Relaxed structures: Zn2AlNO2

In Zn2AlNO2, every O atom was replaced by S or Se. Each began in the structure of Zn2AlNO2, and the atoms and the lattice relaxed within its symmetry.

Zn2AlNO2 (Cmc21), relaxed in PBEsol (VASP):
{"group": "Cmc2_1", "cell": {"a": 9.476, "b": 5.53, "c": 5.177}, "sites": [["Al", "4a", 0, 0.3399, 0.0041], ["N", "4a", 0, 0.3542, 0.3605], ["O", "8b", 0.1556, 0.1754, 0.8955], ["Zn", "8b", 0.1591, 0.1759, 0.5009]]}

Zn2AlNS2 (Cmc21), relaxed in r2SCAN (VASP):
{"group": "Cmc2_1", "cell": {"a": 10.891, "b": 6.202, "c": 5.727}, "sites": [["Al", "4a", 0, 0.3786, 0.9566], ["N", "4a", 0, 0.3683, 0.631], ["S", "8b", 0.1584, 0.1746, 0.1085], ["Zn", "8b", 0.1423, 0.195, 0.5189]]}

Zn2AlNSe2 (Cmc21), relaxed in r2SCAN (VASP):
{"group": "Cmc2_1", "cell": {"a": 11.338, "b": 6.41, "c": 5.896}, "sites": [["Al", "4a", 0, 0.3874, 0.9473], ["N", "4a", 0, 0.3738, 0.6294], ["Se", "8b", 0.1583, 0.1742, 0.1086], ["Zn", "8b", 0.137, 0.203, 0.5243]]}

Zn2AlNSe2 (Cmc21), relaxed in HSE06 (VASP):
{"group": "Cmc2_1", "cell": {"a": 11.386, "b": 6.431, "c": 5.893}, "sites": [["Al", "4a", 0, 0.3886, 0.9469], ["N", "4a", 0, 0.3739, 0.6293], ["Se", "8b", 0.1577, 0.1753, 0.1075], ["Zn", "8b", 0.1371, 0.203, 0.5256]]}

Zn2AlNSe2 (Cmc21), relaxed in PBEsol+D3(BJ) (SIESTA):
{"group": "Cmc2_1", "cell": {"a": 11.235, "b": 6.372, "c": 5.871}, "sites": [["Al", "4a", 0, 0.3872, 0.9455], ["N", "4a", 0, 0.3729, 0.6278], ["Se", "8b", 0.1587, 0.1737, 0.1086], ["Zn", "8b", 0.1362, 0.2032, 0.5259]]}
